Crystal record: NaSrNiF6 (P-31c)

The starting structure is that of LiSrVF6 (P-31c), with V replaced by Ni, and Li replaced by Na.

VASP relaxed the atoms and the lattice in PBE+U, with PBE PAW potentials (F, Na_pv, Ni_pv, Sr_sv), a 520 eV cutoff, Gaussian smearing of 0.05 eV, U = 6.2 eV on Ni d and 5×5×2 k-points along the computed cell's own vectors. r2SCAN was run once at that geometry, with no U, from the same starting spins. The spins are collinear and spin–orbit coupling is left out, so no moment has an orbital part. An atom's moment is the part within a sphere round it, so the atoms' moments needn't add up to the cell's. In a test, such moments on V to Ni lay typically 0.2 to 0.4 μB from measured ordered moments. In a test, a search of spin orders like the one below ended with antiparallel spins for three in four known antiferromagnets, and with parallel ones for seven in eight ferromagnets.

Computing times, on virtual CPUs of a shared Intel Xeon server
Method | k-points | Work | Runs | Total CPU time
PBE+U (VASP) | 5×5×2 | 1 cell of 18 atoms, relaxed | 8 | 77 min
r2SCAN (VASP) | 5×5×2 | 1 cell of 18 atoms, fixed geometry | 1 | 34 min
A total includes any relaxation, mostly from another method's geometry, and further runs for band edges, spin states, other properties or references, whose cells and meshes can differ.

The PBE+U formation energy is against the pure elements, each relaxed by the same method but with no U on Ni. It includes the fitted corrections of Wang et al. (2021) that the Materials Project uses: −0.462 eV for each F and −2.541 eV for each Ni. In a test on known compounds, such values lay typically 0.05 eV per atom from measured enthalpies, and over 0.18 in one case of ten. It doesn't show whether the crystal is stable against other compounds.

The crystal is trigonal (P-31c). Its 18-atom cell in fractional coordinates:
a, b, c = 5.567, 5.567, 10.084 Å; α, β, γ = 90°, 90°, 120°
F 0.6669 0.0495 0.6418
F 0.3331 0.9505 0.3582
F 0.9505 0.6175 0.6418
F 0.6669 0.6175 0.8582
F 0.0495 0.3825 0.3582
F 0.3331 0.3825 0.1418
F 0.3825 0.3331 0.6418
F 0.9505 0.3331 0.8582
F 0.6175 0.6669 0.3582
F 0.0495 0.6669 0.1418
F 0.3825 0.0495 0.8582
F 0.6175 0.9505 0.1418
Na 0.3333 0.6667 0.75
Na 0.6667 0.3333 0.25
Ni 0.6667 0.3333 0.75
Ni 0.3333 0.6667 0.25
Sr 0 0 0.5
Sr 0 0 0

Spin moments in μB, in the same order of atoms:
PBE+U: 0.10 0.10 0.10 0.10 0.10 0.10 0.10 0.10 0.10 0.10 0.10 0.10 0.00 0.00 2.34 2.34 0.01 0.01
r2SCAN: 0.00 0.00 0.00 0.00 0.00 0.00 0.00 0.00 0.00 0.00 0.00 0.00 0.00 0.00 1.00 1.00 0.00 0.00

Property | Method and value
Net spin moment of the 18-atom cell | PBE+U gives 6.00 μB, r2SCAN gives 2.00 μB
Formation energy | PBE+U gives −2.970 eV/atom
Volume | PBE+U gives 15.04 Å³ per atom

In PBE+U the state given has parallel spins, and a gap at the computed k-points. Its spins started with sizes of 1 μB on Ni. The crystal was first relaxed from a start with parallel spins, and one other pattern of signs was then tried at that geometry. The first state is the one given. The other had antiparallel spins that cancel, and lay within 1 meV per atom of Ni of it, above or below. So small a difference leaves the true order open. The relaxation kept the symmetry of the atoms and their starting spins. Any distortions of under 0.02 Å were then averaged out. r2SCAN reached another spin state than PBE+U did.